Li2AgSb (Amm2)

This crystal was built from In2AuSb (Amm2) by replacing Au by Ag, then replacing In by Li.

VASP relaxed the cell in PBEsol, with PBE PAW potentials (Li_sv, Ag, Sb), a 520 eV cutoff, Gaussian smearing of 0.1 eV. That geometry also served for the hybrid HSE06 (VASP). A copy was also relaxed with the machine-learned potential PET-MAD-S 1.6 and r2SCAN (VASP).

Computing times, on virtual CPUs of a shared Intel Xeon server
Method | k-points | One run
PBEsol (VASP) | 9×9×9 | 3.4 min on 1 CPU
MS-PBEl (VASP) | 9×9×9 | 6.1 min on 1 CPU
r2SCAN (VASP) | 9×9×9 | 3.3 min on 2 CPUs
HSE06 (VASP) | 8×8×8 | 8.4 min on 16 CPUs
PET-MAD-S 1.6 | n/a | under 1 s on 1 CPU
One run is the wall time to compute the 4-atom cell from scratch, at fixed geometry with those k-points, plus any analysis of its bands, orbitals and charges, which differs between methods. HSE06 (VASP) takes its exact exchange from every second k-point along each axis.

The cell's proportions changed by 27% as it relaxed. A machine-learned potential finds that this structure, once disturbed, distorts and gains at least 244 meV per atom. The Fermi velocity is from interpolated bands, which at times puts it 10 to 20% too low. HSE06 tends to make a metal's bands too wide and its moments too large, so a GGA is often nearer to measurement. The density of states is a broadened average over interpolated bands, and can be 20% or more from the value at the Fermi level itself.

data_Li2AgSb
_symmetry_space_group_name_H-M 'Amm2'
_symmetry_Int_Tables_number 38
_cell_length_a 4.77
_cell_length_b 5.153
_cell_length_c 7.696
_cell_angle_alpha 90
_cell_angle_beta 90
_cell_angle_gamma 90
loop_
_atom_site_label
_atom_site_fract_x
_atom_site_fract_y
_atom_site_fract_z
Li1 0 0 0.5733
Li2 0.5 0 0.1815
Sb1 0.5 0 0.8154
Ag1 0 0 0.9493

Property | PBEsol | HSE06 | PET-MAD-S 1.6 | r2SCAN
Formation energy (eV/atom) | −0.158 | n/a | −0.226 | −0.238
Volume per atom (Å³) | 23.64 | n/a | 24.94 | 24.82
Density of states at E_F (states/eV per atom) | 0.35 | 0.20 | n/a | 0.22
Mean Fermi velocity (10⁵ m/s) | 3.7 | 3.9 | n/a | 3.4

It has no band gap in PBEsol. It has none in HSE06 either.

At 0 K, PET-MAD-S 1.6 finds it unstable, with imaginary vibration at the zone centre (down to 33i cm⁻¹).